Relaxed structures: Ti2GeN

Films of Ti2GeN with (11-20) faces were cut to different thicknesses. Each has the bulk's composition, and bare surfaces. Indices refer to the conventional cell of the ordered crystal (R-3m). The in-plane lattice was held at the bulk's, and all atoms relaxed.

The (11-20) surface of Ti2GeN (R-3m), 4.5 Å film, relaxed in r2SCAN:
12
Lattice="6.7377 -0.0121 0 -1.3554 5.0738 0 0 0 16.0038" pbc="T T F"
N 3.369 -0.006 6.528
Ti 1.93 1.334 6.561
Ti 3.453 3.727 6.561
Ge -0.678 2.537 6.674
Ge 0 0 8.002
Ti 4.255 1.11 8.002
N 2.691 2.531 8.002
Ti 1.128 3.952 8.002
Ge -0.678 2.537 9.33
Ti 1.93 1.334 9.443
Ti 3.453 3.727 9.443
N 3.369 -0.006 9.476

The (11-20) surface of Ti2GeN (R-3m), 4.5 Å film, relaxed in PBEsol:
12
Lattice="6.7198 0 0 -1.3427 5.0265 0 0 0 16.0038" pbc="T T F"
N 3.36 0 6.52
Ti 1.9 1.284 6.617
Ti 3.477 3.743 6.617
Ge -0.671 2.513 6.675
Ge 0 0 8.002
Ti 4.229 1.118 8.002
N 2.689 2.513 8.002
Ti 1.148 3.908 8.002
Ge -0.671 2.513 9.329
Ti 1.9 1.284 9.387
Ti 3.477 3.743 9.387
N 3.36 0 9.484

The (11-20) surface of Ti2GeN (R-3m), 4.5 Å film, relaxed in r2SCAN+SOC:
12
Lattice="6.7352 -0.0133 0 -1.3558 5.0753 0 0 0 16.0038" pbc="T T F"
N 3.368 -0.007 6.526
Ti 1.927 1.33 6.565
Ti 3.453 3.732 6.565
Ge -0.678 2.538 6.674
Ge 0 0 8.002
Ti 4.252 1.109 8.002
N 2.69 2.531 8.002
Ti 1.127 3.953 8.002
Ge -0.678 2.538 9.33
Ti 1.927 1.33 9.439
Ti 3.453 3.732 9.439
N 3.368 -0.007 9.478

The (11-20) surface of Ti2GeN (R-3m), 6.0 Å film, relaxed in r2SCAN:
16
Lattice="6.7377 -0.0121 0 -1.3554 5.0738 0 0 0 17.5057" pbc="T T F"
Ge -0.678 2.537 6.421
N 3.369 -0.006 6.555
Ti 1.894 1.328 6.56
Ti 3.488 3.734 6.56
Ge 0 0 7.817
Ti 4.244 1.141 7.972
N 2.691 2.531 7.986
Ti 1.138 3.921 7.972
N 3.369 -0.006 9.52
Ti 1.816 1.384 9.534
Ti 3.566 3.678 9.534
Ge -0.678 2.537 9.688
Ti 4.166 1.197 10.945
Ti 1.217 3.865 10.945
N 2.691 2.531 10.95
Ge 0 0 11.085

The (11-20) surface of Ti2GeN (R-3m), 6.0 Å film, relaxed in PBEsol:
16
Lattice="6.7198 0 0 -1.3427 5.0265 0 0 0 17.5057" pbc="T T F"
N 3.36 0 6.54
Ge -0.671 2.513 6.512
Ti 1.86 1.274 6.628
Ti 3.517 3.753 6.628
Ge 0 0 7.959
Ti 4.213 1.139 7.978
N 2.689 2.513 7.98
Ti 1.164 3.887 7.978
N 3.36 0 9.526
Ti 1.835 1.374 9.527
Ge -0.671 2.513 9.547
Ti 3.542 3.652 9.527
Ti 4.188 1.24 10.878
Ti 1.189 3.787 10.878
Ge 0 0 10.994
N 2.689 2.513 10.966

The (11-20) surface of Ti2GeN (R-3m), 6.0 Å film, relaxed in r2SCAN+SOC:
16
Lattice="6.7352 -0.0133 0 -1.3558 5.0753 0 0 0 17.5057" pbc="T T F"
Ge -0.678 2.538 6.421
N 3.368 -0.007 6.556
Ti 1.894 1.329 6.559
Ti 3.485 3.733 6.559
Ge 0 0 7.814
Ti 4.243 1.141 7.972
N 2.69 2.531 7.986
Ti 1.136 3.921 7.972
N 3.368 -0.007 9.52
Ti 1.814 1.384 9.534
Ti 3.565 3.678 9.534
Ge -0.678 2.538 9.692
Ti 4.163 1.196 10.947
N 2.69 2.531 10.949
Ti 1.216 3.866 10.947
Ge 0 0 11.085

The (11-20) surface of Ti2GeN (R-3m), 7.5 Å film, relaxed in r2SCAN:
20
Lattice="6.7377 -0.0121 0 -1.3554 5.0738 0 0 0 19.0076" pbc="T T F"
N 3.369 -0.006 6.55
Ti 1.923 1.345 6.547
Ge -0.678 2.537 6.531
Ti 3.459 3.717 6.547
Ge 0 0 7.747
Ti 4.241 1.142 7.977
N 2.691 2.531 7.998
Ti 1.142 3.92 7.977
N 3.369 -0.006 9.504
Ti 1.811 1.385 9.504
Ge -0.678 2.537 9.504
Ti 3.571 3.677 9.504
Ti 4.241 1.142 11.031
N 2.691 2.531 11.009
Ti 1.142 3.92 11.031
Ge 0 0 11.261
N 3.369 -0.006 12.458
Ti 1.923 1.345 12.461
Ge -0.678 2.537 12.477
Ti 3.459 3.717 12.461

The (11-20) surface of Ti2GeN (R-3m), 7.5 Å film, relaxed in PBEsol:
20
Lattice="6.7198 0 0 -1.3427 5.0265 0 0 0 19.0076" pbc="T T F"
N 3.36 0 6.553
Ti 1.908 1.321 6.587
Ge -0.671 2.513 6.56
Ti 3.469 3.705 6.587
Ge 0 0 7.811
Ti 4.225 1.138 7.993
N 2.689 2.513 8.004
Ti 1.152 3.888 7.993
N 3.36 0 9.504
Ti 1.819 1.382 9.504
Ge -0.671 2.513 9.504
Ti 3.558 3.644 9.504
Ti 4.225 1.138 11.015
N 2.689 2.513 11.004
Ti 1.152 3.888 11.015
Ge 0 0 11.197
Ti 1.908 1.321 12.421
Ge -0.671 2.513 12.448
Ti 3.469 3.705 12.421
N 3.36 0 12.454

The (11-20) surface of Ti2GeN (R-3m), 7.5 Å film, relaxed in r2SCAN+SOC:
20
Lattice="6.7352 -0.0133 0 -1.3558 5.0753 0 0 0 19.0076" pbc="T T F"
N 3.368 -0.007 6.549
Ti 1.921 1.345 6.546
Ge -0.678 2.538 6.529
Ti 3.458 3.717 6.546
Ge 0 0 7.748
Ti 4.24 1.141 7.976
N 2.69 2.531 7.998
Ti 1.14 3.921 7.976
N 3.368 -0.007 9.504
Ti 1.811 1.385 9.504
Ge -0.678 2.538 9.504
Ti 3.569 3.677 9.504
Ti 4.24 1.141 11.031
N 2.69 2.531 11.01
Ti 1.14 3.921 11.031
Ge 0 0 11.26
N 3.368 -0.007 12.458
Ti 1.921 1.345 12.462
Ge -0.678 2.538 12.479
Ti 3.458 3.717 12.462

The (11-20) surface of Ti2GeN (R-3m), 9.0 Å film, relaxed in r2SCAN:
24
Lattice="6.7377 -0.0121 0 -1.3554 5.0738 0 0 0 20.5095" pbc="T T F"
N 3.369 -0.006 6.525
Ti 1.925 1.332 6.553
Ge -0.678 2.537 6.551
Ti 3.457 3.73 6.553
Ge 0 0 7.774
Ti 4.226 1.129 7.977
N 2.691 2.531 8
Ti 1.156 3.933 7.977
Ge -0.678 2.537 9.326
N 3.369 -0.006 9.517
Ti 1.807 1.376 9.504
Ti 3.575 3.686 9.504
Ti 4.253 1.149 11.005
N 2.691 2.531 10.992
Ti 1.13 3.913 11.005
Ge 0 0 11.183
N 3.369 -0.006 12.509
Ti 1.834 1.396 12.532
Ti 3.549 3.666 12.532
Ge -0.678 2.537 12.736
Ge 0 0 13.959
Ti 4.135 1.193 13.957
N 2.691 2.531 13.985
Ti 1.248 3.869 13.957

The (11-20) surface of Ti2GeN (R-3m), 9.0 Å film, relaxed in PBEsol:
24
Lattice="6.7198 0 0 -1.3427 5.0265 0 0 0 20.5095" pbc="T T F"
N 3.36 0 6.543
Ti 1.902 1.308 6.605
Ge -0.671 2.513 6.559
Ti 3.475 3.719 6.605
Ge 0 0 7.844
Ti 4.213 1.132 7.996
N 2.689 2.513 8.014
Ti 1.164 3.894 7.996
Ge -0.671 2.513 9.373
N 3.36 0 9.517
Ti 1.814 1.37 9.511
Ti 3.563 3.657 9.511
Ti 4.234 1.143 10.999
N 2.689 2.513 10.993
Ti 1.143 3.883 10.999
Ge 0 0 11.137
N 3.36 0 12.496
Ti 1.836 1.381 12.514
Ti 3.541 3.645 12.514
Ge -0.671 2.513 12.665
Ti 4.147 1.206 13.904
Ti 1.23 3.821 13.904
Ge 0 0 13.951
N 2.689 2.513 13.966

The (11-20) surface of Ti2GeN (R-3m), 9.0 Å film, relaxed in r2SCAN+SOC:
24
Lattice="6.7352 -0.0133 0 -1.3558 5.0753 0 0 0 20.5095" pbc="T T F"
N 3.368 -0.007 6.524
Ge -0.678 2.538 6.549
Ti 1.924 1.332 6.552
Ti 3.456 3.73 6.552
Ge 0 0 7.775
Ti 4.225 1.128 7.977
N 2.69 2.531 7.999
Ti 1.154 3.934 7.977
Ge -0.678 2.538 9.328
N 3.368 -0.007 9.517
Ti 1.806 1.376 9.504
Ti 3.573 3.686 9.504
Ti 4.251 1.148 11.005
N 2.69 2.531 10.993
Ti 1.128 3.914 11.005
Ge 0 0 11.181
N 3.368 -0.007 12.51
Ti 1.832 1.396 12.533
Ti 3.547 3.666 12.533
Ge -0.678 2.538 12.735
Ge 0 0 13.96
Ti 4.134 1.193 13.957
N 2.69 2.531 13.985
Ti 1.246 3.869 13.957
